Relaxed structures: Mn2CoZn

Biaxial strain was applied to Mn2CoZn in the (100) plane. Positive strain is tensile. The atoms and the rest of the lattice relaxed, so that the only stress is the imposed one.

Mn2CoZn (P4mm), spin-polarized, relaxed in HSE06:
{"group": "P4mm", "cell": {"a": 3.155, "c": 6.21}, "sites": [["Co", "1a", 0, 0, 0.4931], ["Mn", "1a", 0, 0, 0.9664], ["Mn", "1b", 0.5, 0.5, 0.2734], ["Zn", "1b", 0.5, 0.5, 0.7067]]}

Mn2CoZn (P4mm), -1.5% biaxial strain in the (100) plane, spin-polarized, relaxed in r2SCAN:
{"group": "Pmm2", "cell": {"a": 2.945, "b": 3.042, "c": 5.929}, "sites": [["Co", "1a", 0, 0, 0.5211], ["Mn", "1a", 0, 0, 0.0215], ["Mn", "1d", 0.5, 0.5, 0.7313], ["Zn", "1d", 0.5, 0.5, 0.2865]]}

Mn2CoZn (P4mm), -1.5% biaxial strain in the (100) plane, spin-polarized, relaxed in PBEsol (doubtful):
{"group": "Pmm2", "cell": {"a": 2.792, "b": 2.893, "c": 5.577}, "sites": [["Co", "1a", 0, 0, 0.5236], ["Mn", "1a", 0, 0, 0.9971], ["Mn", "1d", 0.5, 0.5, 0.7659], ["Zn", "1d", 0.5, 0.5, 0.2738]]}

Mn2CoZn (P4mm), -0.75% biaxial strain in the (100) plane, spin-polarized, relaxed in r2SCAN:
{"group": "Pmm2", "cell": {"a": 2.968, "b": 3.015, "c": 5.974}, "sites": [["Co", "1a", 0, 0, 0.521], ["Mn", "1a", 0, 0, 0.0215], ["Mn", "1d", 0.5, 0.5, 0.7304], ["Zn", "1d", 0.5, 0.5, 0.2875]]}

Mn2CoZn (P4mm), -0.75% biaxial strain in the (100) plane, spin-polarized, relaxed in PBEsol (doubtful):
{"group": "Pmm2", "cell": {"a": 2.814, "b": 2.862, "c": 5.62}, "sites": [["Co", "1a", 0, 0, 0.5242], ["Mn", "1a", 0, 0, 0.9966], ["Mn", "1d", 0.5, 0.5, 0.7657], ["Zn", "1d", 0.5, 0.5, 0.2739]]}

Mn2CoZn (P4mm), +0.75% biaxial strain in the (100) plane, spin-polarized, relaxed in r2SCAN:
{"group": "Pmm2", "cell": {"a": 2.967, "b": 3.013, "c": 6.064}, "sites": [["Co", "1a", 0, 0, 0.4795], ["Mn", "1a", 0, 0, 0.9783], ["Mn", "1d", 0.5, 0.5, 0.2713], ["Zn", "1d", 0.5, 0.5, 0.7104]]}

Mn2CoZn (P4mm), +0.75% biaxial strain in the (100) plane, spin-polarized, relaxed in PBEsol (doubtful):
{"group": "Pmm2", "cell": {"a": 2.809, "b": 2.856, "c": 5.705}, "sites": [["Co", "1a", 0, 0, 0.4745], ["Mn", "1a", 0, 0, 0.0045], ["Mn", "1d", 0.5, 0.5, 0.2349], ["Zn", "1d", 0.5, 0.5, 0.7258]]}

Mn2CoZn (P4mm), +1.5% biaxial strain in the (100) plane, spin-polarized, relaxed in r2SCAN:
{"group": "Pmm2", "cell": {"a": 2.947, "b": 3.035, "c": 6.109}, "sites": [["Co", "1a", 0, 0, 0.4803], ["Mn", "1a", 0, 0, 0.9775], ["Mn", "1d", 0.5, 0.5, 0.2723], ["Zn", "1d", 0.5, 0.5, 0.7096]]}

Mn2CoZn (P4mm), +1.5% biaxial strain in the (100) plane, spin-polarized, relaxed in PBEsol (doubtful):
{"group": "Pmm2", "cell": {"a": 2.784, "b": 2.877, "c": 5.747}, "sites": [["Co", "1a", 0, 0, 0.4738], ["Mn", "1a", 0, 0, 0.005], ["Mn", "1d", 0.5, 0.5, 0.2352], ["Zn", "1d", 0.5, 0.5, 0.7256]]}

Mn2CoZn (P4mm), +1.5% biaxial strain in the (100) plane, spin-polarized, relaxed in HSE06:
{"group": "Pmm2", "cell": {"a": 3.068, "b": 3.16, "c": 6.44}, "sites": [["Co", "1a", 0, 0, 0.4947], ["Mn", "1a", 0, 0, 0.9664], ["Mn", "1d", 0.5, 0.5, 0.2774], ["Zn", "1d", 0.5, 0.5, 0.7011]]}

Mn2CoZn (P4mm), +1.5% biaxial strain in the (100) plane, other dimensions held, spin-polarized, relaxed in r2SCAN:
{"group": "Pmm2", "cell": {"a": 2.99, "b": 3.035, "c": 6.109}, "sites": [["Co", "1a", 0, 0, 0.4803], ["Mn", "1a", 0, 0, 0.9768], ["Mn", "1d", 0.5, 0.5, 0.2734], ["Zn", "1d", 0.5, 0.5, 0.7091]]}

Mn2CoZn (P4mm), +1.5% biaxial strain in the (100) plane, other dimensions held, spin-polarized, relaxed in PBEsol:
{"group": "Pmm2", "cell": {"a": 2.835, "b": 2.877, "c": 5.747}, "sites": [["Co", "1a", 0, 0, 0.4681], ["Mn", "1a", 0, 0, 0.0017], ["Mn", "1d", 0.5, 0.5, 0.2455], ["Zn", "1d", 0.5, 0.5, 0.7243]]}
